Relaxed structures: CuInF4

In CuInF4, every In atom was replaced by Al or Ga. Each began in the structure of CuInF4, and the atoms and the lattice relaxed within its symmetry.

CuGaF4 (Cmmm), held on the lattice of CuInF4, spin-polarized, relaxed in PBEsol (GPAW) (doubtful):
{"group": "Cmmm", "cell": {"a": 6.805, "b": 7.24, "c": 3.34}, "sites": [["Cu", "2a", 0, 0, 0], ["F", "4h", 0.2161, 0, 0.5], ["F", "4i", 0, 0.331, 0], ["Ga", "2c", 0, 0.5, 0.5]]}
